Relaxed structures: W3Mo2

Films of W3Mo2 with (010) faces were cut to different thicknesses. Each has the bulk's composition, and bare surfaces. Indices refer to the conventional cell of the ordered crystal (Fmmm). On the cubic axes of the simpler crystal in which Mo and W aren't told apart, (010) is of the type {110}. The in-plane lattice was held at the bulk's, and all atoms relaxed.

W3Mo2 (Fmmm), relaxed in r2SCAN (VASP):
{"group": "Fmmm", "cell": {"a": 3.164, "b": 4.491, "c": 22.335}, "sites": [["Mo", "8i", 0, 0, 0.4001], ["W", "4a", 0, 0, 0], ["W", "8i", 0, 0, 0.1999]]}

The (010) surface of W3Mo2 (Fmmm), 4.5 Å film, relaxed in r2SCAN (VASP):
10
Lattice="11.2792 0.0001 0 -0.4437 3.1325 0 0 0 15.2301" pbc="T T F"
Mo 2.232 0.316 6.601
W 6.619 0.938 6.574
W -0.222 1.566 6.608
W 4.216 2.195 6.574
Mo 8.603 2.816 6.601
W 0 0 8.622
Mo 8.825 1.25 8.629
Mo 2.01 1.882 8.629
W 4.438 0.629 8.656
W 6.397 2.504 8.656

The (010) surface of W3Mo2 (Fmmm), 4.5 Å film, relaxed in PBEsol (Quantum ESPRESSO):
10
Lattice="11.1996 -0.0002 0 -0.4407 3.111 0 0 0 15.2301" pbc="T T F"
Mo 2.218 0.314 6.611
W 6.573 0.931 6.576
W -0.22 1.556 6.613
W 4.186 2.18 6.576
Mo 8.541 2.797 6.611
W 0 0 8.617
Mo 8.761 1.241 8.619
Mo 1.998 1.87 8.619
W 4.406 0.624 8.655
W 6.353 2.487 8.655

The (010) surface of W3Mo2 (Fmmm), 6.7 Å film, relaxed in r2SCAN (VASP):
15
Lattice="11.2792 0.0001 0 -0.4437 3.1325 0 0 0 17.4602" pbc="T T F"
Mo 2.211 0.313 6.562
W 6.637 0.94 6.565
W -0.222 1.566 6.571
W 4.199 2.192 6.565
Mo 8.625 2.819 6.562
W 0 0 8.73
W 4.42 0.626 8.73
Mo 8.848 1.253 8.73
Mo 1.987 1.879 8.73
W 6.416 2.506 8.73
Mo 2.211 0.313 10.899
W 6.637 0.94 10.896
W -0.222 1.566 10.889
W 4.199 2.192 10.896
Mo 8.625 2.819 10.899

The (010) surface of W3Mo2 (Fmmm), 8.9 Å film, relaxed in r2SCAN (VASP):
20
Lattice="11.2792 0.0001 0 -0.4437 3.1325 0 0 0 19.6903" pbc="T T F"
Mo 2.205 0.312 6.553
W 6.625 0.939 6.554
W -0.222 1.566 6.561
W 4.21 2.194 6.554
Mo 8.63 2.82 6.553
W 0 0 8.719
W 4.421 0.626 8.718
Mo 8.849 1.254 8.71
Mo 1.986 1.879 8.71
W 6.414 2.506 8.718
Mo 2.208 0.313 10.981
W 6.636 0.94 10.972
W -0.222 1.566 10.971
W 4.199 2.193 10.972
Mo 8.627 2.82 10.981
W 0 0 13.13
W 4.432 0.628 13.136
Mo 8.852 1.254 13.137
Mo 1.984 1.879 13.137
W 6.403 2.505 13.136
